Relaxed structures: WMoSiN

In WMoSiN, every Mo atom was replaced by Ti, V or Nb. Each began in the structure of WMoSiN, and the atoms and the lattice relaxed within its symmetry.

WMoSiN (Pmm2), relaxed in r2SCAN+D3(BJ)-ATM (our DFT code):
{"group": "Pmm2", "cell": {"a": 2.778, "b": 2.968, "c": 6.152}, "sites": [["Mo", "1d", 0.5, 0.5, 0.2302], ["N", "1b", 0, 0.5, 0.5035], ["Si", "1a", 0, 0, 0.98], ["W", "1c", 0.5, 0, 0.6196]]}

WMoSiN (Pmm2), relaxed in optB88-vdW (CP2K):
{"group": "Pmm2", "cell": {"a": 2.812, "b": 2.987, "c": 6.181}, "sites": [["Mo", "1d", 0.5, 0.5, 0.2302], ["N", "1b", 0, 0.5, 0.5045], ["Si", "1a", 0, 0, 0.9797], ["W", "1c", 0.5, 0, 0.6189]]}

WTiSiN (Pmm2), relaxed in PBEsol (our DFT code):
{"group": "Pmm2", "cell": {"a": 2.781, "b": 2.796, "c": 6.437}, "sites": [["N", "1b", 0, 0.5, 0.4942], ["Si", "1a", 0, 0, 0.9694], ["Ti", "1d", 0.5, 0.5, 0.2442], ["W", "1c", 0.5, 0, 0.6255]]}

WTiSiN (Pmm2), relaxed in r2SCAN+D3(BJ)-ATM (our DFT code):
{"group": "Pmm2", "cell": {"a": 2.789, "b": 2.805, "c": 6.445}, "sites": [["N", "1b", 0, 0.5, 0.4938], ["Si", "1a", 0, 0, 0.9696], ["Ti", "1d", 0.5, 0.5, 0.2438], ["W", "1c", 0.5, 0, 0.6261]]}

WTiSiN (Pmm2), relaxed in optB88-vdW (CP2K):
{"group": "Pmm2", "cell": {"a": 2.814, "b": 2.827, "c": 6.486}, "sites": [["N", "1b", 0, 0.5, 0.4949], ["Si", "1a", 0, 0, 0.9694], ["Ti", "1d", 0.5, 0.5, 0.2439], ["W", "1c", 0.5, 0, 0.6251]]}

WVSiN (Pmm2), relaxed in r2SCAN (our DFT code):
{"group": "Pmm2", "cell": {"a": 2.739, "b": 2.866, "c": 6.183}, "sites": [["N", "1b", 0, 0.5, 0.4904], ["Si", "1a", 0, 0, 0.9817], ["V", "1d", 0.5, 0.5, 0.2411], ["W", "1c", 0.5, 0, 0.6201]]}

WVSiN (Pmm2), relaxed in PBEsol (our DFT code):
{"group": "Pmm2", "cell": {"a": 2.73, "b": 2.848, "c": 6.158}, "sites": [["N", "1b", 0, 0.5, 0.4897], ["Si", "1a", 0, 0, 0.9818], ["V", "1d", 0.5, 0.5, 0.2416], ["W", "1c", 0.5, 0, 0.6203]]}

WVSiN (Pmm2), relaxed in r2SCAN+D3(BJ)-ATM (our DFT code):
{"group": "Pmm2", "cell": {"a": 2.733, "b": 2.858, "c": 6.166}, "sites": [["N", "1b", 0, 0.5, 0.4902], ["Si", "1a", 0, 0, 0.9818], ["V", "1d", 0.5, 0.5, 0.2407], ["W", "1c", 0.5, 0, 0.6205]]}

WVSiN (Pmm2), relaxed in optB88-vdW (CP2K):
{"group": "Pmm2", "cell": {"a": 2.759, "b": 2.89, "c": 6.192}, "sites": [["N", "1b", 0, 0.5, 0.4914], ["Si", "1a", 0, 0, 0.982], ["V", "1d", 0.5, 0.5, 0.2404], ["W", "1c", 0.5, 0, 0.6194]]}

WNbSiN (Pmm2), relaxed in PBEsol (our DFT code):
{"group": "Pmm2", "cell": {"a": 2.775, "b": 2.84, "c": 6.611}, "sites": [["N", "1b", 0, 0.5, 0.5045], ["Nb", "1d", 0.5, 0.5, 0.2393], ["Si", "1a", 0, 0, 0.9628], ["W", "1c", 0.5, 0, 0.6268]]}

WNbSiN (Pmm2), relaxed in r2SCAN+D3(BJ)-ATM (our DFT code):
{"group": "Pmm2", "cell": {"a": 2.78, "b": 2.842, "c": 6.645}, "sites": [["N", "1b", 0, 0.5, 0.5049], ["Nb", "1d", 0.5, 0.5, 0.2385], ["Si", "1a", 0, 0, 0.9626], ["W", "1c", 0.5, 0, 0.6273]]}

WNbSiN (Pmm2), relaxed in optB88-vdW (CP2K):
{"group": "Pmm2", "cell": {"a": 2.806, "b": 2.874, "c": 6.665}, "sites": [["N", "1b", 0, 0.5, 0.5057], ["Nb", "1d", 0.5, 0.5, 0.2388], ["Si", "1a", 0, 0, 0.9626], ["W", "1c", 0.5, 0, 0.6263]]}
